Cubic TaNiGa from first principles

The starting structure is a calculated one from the Alexandria database (agm001238220).

Method
VASP relaxed the cell in r2SCAN, with PBE PAW potentials (Ni, Ga_d, Ta_pv), a 450 eV cutoff, Gaussian smearing of 0.1 eV. That geometry also served for RPA@r2SCAN (VASP). A copy was also relaxed with PBEsol (VASP).

Computing times, on virtual CPUs of a shared Intel Xeon server
Method | k-points | One run
r2SCAN (VASP) | 9×9×9 | not given
r2SCAN (GPAW) | 9×9×9 | 1.7 min on 2 CPUs
PBEsol (VASP) | 9×9×9 | not given
rSCAN (VASP) | 9×9×9 | not given
HSEsol (VASP) | 5×5×5 | not given
HSE06 (VASP) | 8×8×8 | not given
RPA@r2SCAN (VASP) | n/a | not given
PBEsol+DMFT (w2dynamics) | 10×10×10 | not given
One run is the wall time to compute the 3-atom cell from scratch, at fixed geometry with those k-points, plus any analysis of its bands, orbitals and charges, which differs between methods. HSE06 (VASP) takes its exact exchange from every second k-point along each axis. The RPA's time for a cell covers about twenty starts of its program, on the primitive cell and several k-meshes, which count as one run. DMFT's k-points and times are for primitive cells, which can have fewer atoms, and one run covers its bands and all the iterations of its loop.

The properties listed below are for a state with no moment on Ni. The RPA's numerical error is about 5 meV per atom in a crystal with a clear gap and 15 in one without, or at times three times that, so it doesn't resolve smaller differences. Its formation energies count from magnetic elements whose own energies can be 0.1 to 0.2 eV per atom off.

Structure
The crystal is cubic (F-43m). Its primitive cell in POSCAR format:
TaNiGa
1.0
0 2.8495 2.8495
2.8495 0 2.8495
2.8495 2.8495 0
Ni Ga Ta
1 1 1
Direct
0.75 0.75 0.75
0.5 0.5 0.5
0 0 0

Properties
Property | r2SCAN | PBEsol | RPA@r2SCAN
Band gap (eV) | 0.50 | 0.25 | n/a
Formation energy (eV/atom) | −0.391 | −0.357 | −0.350
Volume per atom (Å³) | 15.43 | 15.24 | n/a
Harmonic-mean electron mass (m_e) | 0.359 | n/a | n/a
Harmonic-mean hole mass (m_e) | 0.22 | n/a | n/a

In r2SCAN the gap is direct; the conduction edge is mainly Ni d and Ta d. Dynamical mean-field theory (PBEsol+DMFT in w2dynamics; U = 8.5 eV and J = 0.93 eV on Ni d) describes the paramagnet at 600 K. Such results depend on U and J, and a gap is typically 0.6 eV off. The paramagnet is an insulator, whose states are 17% Ni d just below the gap and 27% just above. It has a gap of about 0.2 eV and no large unscreened d moment.

Experiment
A sample of this composition has been made, with a cell that fits P63/mmc (Heletta et al., 2019).

Stability
At 0 K, the machine-learned potential SevenNet-l3i5 finds no imaginary vibration in a supercell of 24 atoms. In RPA@r2SCAN (VASP), at the r2SCAN geometry, another structure, of space group Cmcm, lies 49 meV/atom higher. Between two structures, the frozen 4f shell of Ta can add up to 5 meV per atom for each 1% by which their volumes differ.